Relaxed structures: In3GaO6

In In3GaO6, one Ga atom in 4 was replaced by Si or Hg. All runs used one cell of 40 atoms, in which the atoms and the lattice relaxed.

In3GaO6 (R3), relaxed in LDA (VASP):
{"group": "R3", "cell": {"a": 5.346, "c": 14.078}, "sites": [["Ga", "3a", 0, 0, 0.1476], ["In", "3a", 0, 0, 0.3623], ["In", "3a", 0, 0, 0.642], ["In", "3a", 0, 0, 0.8583], ["O", "9b", 0.0076, 0.2888, 0.2457], ["O", "9b", 0.0102, 0.637, 0.4176]]}

Si substituting for Ga in In3GaO6 (R3), 1 in 4, relaxed in LDA (VASP):
{"group": "R3", "cell": {"a": 10.679, "c": 14.041}, "sites": [["Ga", "9b", 0.1668, 0.8324, 0.4809], ["In", "3a", 0, 0, 0.3679], ["In", "3a", 0, 0, 0.6422], ["In", "3a", 0, 0, 0.8587], ["In", "9b", 0.0002, 0.4996, 0.8579], ["In", "9b", 0.1667, 0.8299, 0.9728], ["In", "9b", 0.1683, 0.3372, 0.6968], ["O", "9b", 0.0148, 0.1527, 0.0904], ["O", "9b", 0.023, 0.6731, 0.0821], ["O", "9b", 0.0264, 0.8367, 0.5782], ["O", "9b", 0.0266, 0.3384, 0.5802], ["O", "9b", 0.1354, 0.1323, 0.2405], ["O", "9b", 0.1492, 0.4761, 0.0828], ["O", "9b", 0.1614, 0.6879, 0.5786], ["O", "9b", 0.1619, 0.0132, 0.7512], ["Si", "3a", 0, 0, 0.1535]]}

Hg substituting for Ga in In3GaO6 (R3), 1 in 4, spin-polarized, relaxed in LDA (VASP):
{"group": "R3", "cell": {"a": 10.791, "c": 14.198}, "sites": [["Ga", "9b", 0.1671, 0.3343, 0.4799], ["Hg", "3a", 0, 0, 0.1395], ["In", "3a", 0, 0, 0.3624], ["In", "3a", 0, 0, 0.6425], ["In", "3a", 0, 0, 0.858], ["In", "9b", 0.0062, 0.5046, 0.3596], ["In", "9b", 0.1653, 0.3338, 0.9738], ["In", "9b", 0.1693, 0.3401, 0.1908], ["O", "9b", 0.0056, 0.8513, 0.2549], ["O", "9b", 0.0174, 0.6718, 0.0867], ["O", "9b", 0.0214, 0.1965, 0.0815], ["O", "9b", 0.027, 0.3366, 0.5772], ["O", "9b", 0.0274, 0.8398, 0.5786], ["O", "9b", 0.1531, 0.484, 0.0847], ["O", "9b", 0.1606, 0.017, 0.7506], ["O", "9b", 0.1643, 0.6889, 0.5809]]}
